Monoclinic La3Y3In2GaGe3 from first principles

La3Y3In2GaGe3 was modelled from LaYGaGe (Amm2) by replacing 66.7% of the Ga by In in an ordered pattern.

The geometry is from r2SCAN (our DFT code, 500 eV cutoff) under symmetry constraints. Values from PBEsol (our DFT code) and the machine-learned potential MACE-MPA-0 follow a separate relaxation.

Computing times, on virtual CPUs of a shared AMD EPYC server
Method | k-points | One run
r2SCAN (our DFT code) | 5×5×5 | 3.2 min on 1 CPU
PBEsol (our DFT code) | 5×5×5 | 2 min on 1 CPU
SCAN+rVV10 (VASP) | 5×5×5 | not given
r2SCAN+SOC (our DFT code) | 5×5×5 | 1.8 min on 6 CPUs
MACE-MPA-0 | n/a | under 1 s on 1 CPU
One run is the wall time to compute the 12-atom cell from scratch, at fixed geometry with those k-points, plus any analysis of its bands, orbitals and charges, which differs between methods.

The density of states is a broadened average over interpolated bands, and can be 20% or more from the value at the Fermi level itself.

data_La3Y3In2GaGe3
_symmetry_space_group_name_H-M 'C2'
_symmetry_Int_Tables_number 5
_cell_length_a 9.526
_cell_length_b 11.381
_cell_length_c 6.181
_cell_angle_alpha 90
_cell_angle_beta 104.36
_cell_angle_gamma 90
loop_
_atom_site_label
_atom_site_fract_x
_atom_site_fract_y
_atom_site_fract_z
In1 0.1616 0.7662 0.331
Ga1 0 0.2584 0
Ge1 0.3363 0.6101 0.1609
Ge2 0 0.6023 0.5
Y1 0.1643 0.0578 0.3332
Y2 0 0.5538 0
La1 0.3233 0.3361 0.1636
La2 0 0.331 0.5

Property | r2SCAN | PBEsol | MACE-MPA-0
Formation energy (eV/atom) | −0.796 | −0.713 | −0.686
Volume per atom (Å³) | 27.05 | 26.03 | 27.03
Bulk modulus (GPa) | n/a | 66 | 57
Density of states within 0.4 eV of E_F (states/eV per atom) | 0.68 | 0.76 | n/a
Shear modulus (GPa) | n/a | 38 | 32
Debye temperature from elasticity (K) | n/a | 272 | 251

It has no band gap in r2SCAN, and the states at the Fermi level are mainly Y d and La d. PBEsol in the program GPAW has no result, as it didn't converge within the allowed steps.

At 0 K, r2SCAN finds no imaginary vibration at the zone centre. Its r2SCAN energy of mixing from LaYGaGe and LaYInGe in the Amm2 structure is +5 meV/atom.